Crystal record: Ca2VTaO6 (P21/m)

The starting structure is Materials Project mp-1373426.

Method
VASP relaxed the atoms and the lattice in PBE+U, with PBE PAW potentials (O, Ca_pv, V_pv, Ta_pv), a 520 eV cutoff, Gaussian smearing of 0.05 eV, U = 3.25 eV on V d and 4×3×4 k-points along the computed cell's own vectors. r2SCAN was run once at that geometry, with no U, from the same starting spins. The spins are collinear and spin–orbit coupling is left out, so no moment has an orbital part. An atom's moment is the part within a sphere round it, so the atoms' moments needn't add up to the cell's. In a test, such moments on V to Ni lay typically 0.2 to 0.4 μB from measured ordered moments. In a test, a search of spin orders like the one below ended with antiparallel spins for three in four known antiferromagnets, and with parallel ones for seven in eight ferromagnets.

Computing times, on virtual CPUs of a shared server
Method | k-points | Work | Runs | Total CPU time
PBE+U (VASP) | 4×3×4 | 1 cell of 20 atoms, relaxed | 8 | 9.8 h
r2SCAN (VASP) | 4×3×4 | 1 cell of 20 atoms, fixed geometry | 1 | 60 min
A total includes any relaxation, mostly from another method's geometry, and further runs for band edges, spin states, other properties or references, whose cells and meshes can differ.

The PBE+U formation energy is against the pure elements, each relaxed by the same method but with no U on V. It includes the fitted corrections of Wang et al. (2021) that the Materials Project uses: −0.687 eV for each O and −1.700 eV for each V. In a test on known compounds, such values lay typically 0.05 eV per atom from measured enthalpies, and over 0.18 in one case of ten. It doesn't show whether the crystal is stable against other compounds.

Structure
The crystal is monoclinic (P21/m). Its 20-atom cell in fractional coordinates:
a, b, c = 5.478, 7.797, 5.661 Å; α, β, γ = 90°, 89.78°, 90°
O 0.1958 0.4508 0.7861
O 0.7082 0.547 0.6996
O 0.8042 0.5492 0.2139
O 0.2918 0.047 0.3004
O 0.9061 0.25 0.4715
O 0.2918 0.453 0.3004
O 0.7082 0.953 0.6996
O 0.1958 0.0492 0.7861
O 0.4082 0.75 0.0293
O 0.8042 0.9508 0.2139
O 0.5918 0.25 0.9707
O 0.0939 0.75 0.5285
Ca 0.9905 0.75 0.959
Ca 0.5146 0.75 0.4373
Ca 0.4854 0.25 0.5627
Ca 0.0095 0.25 0.041
V 0.5 0 0
V 0.5 0.5 0
Ta 0 0 0.5
Ta 0 0.5 0.5

Spin moments in μB, in the same order of atoms:
PBE+U: 0.00 0.00 0.00 0.00 0.00 0.00 0.00 0.00 0.00 0.00 0.00 0.00 0.00 0.00 0.00 0.00 1.84 −1.84 0.02 −0.02
r2SCAN: −0.01 0.00 −0.01 0.00 0.00 0.00 0.00 0.01 0.00 0.01 0.00 0.00 0.00 0.00 0.00 0.00 1.77 −1.77 0.03 −0.03

Results
Property | Method and value
Net spin moment of the 20-atom cell | PBE+U gives 0.00 μB, r2SCAN gives 0.00 μB
Formation energy | PBE+U gives −3.278 eV/atom
Volume | PBE+U gives 12.09 Å³ per atom

In PBE+U the state given has antiparallel spins that cancel, and a gap at the computed k-points. Its spins started with sizes of 3 μB on V. The crystal was first relaxed from a start with parallel spins, and one other pattern of signs was then tried at that geometry. That lay 217 meV per atom of V below the first state, so it was relaxed in its turn and is the one given. The first had parallel spins, with a net moment of 4.00 μB for this cell. An order that wasn't tried may lie lower. The relaxation kept the symmetry of the atoms and their starting spins. Any distortions of under 0.02 Å were then averaged out.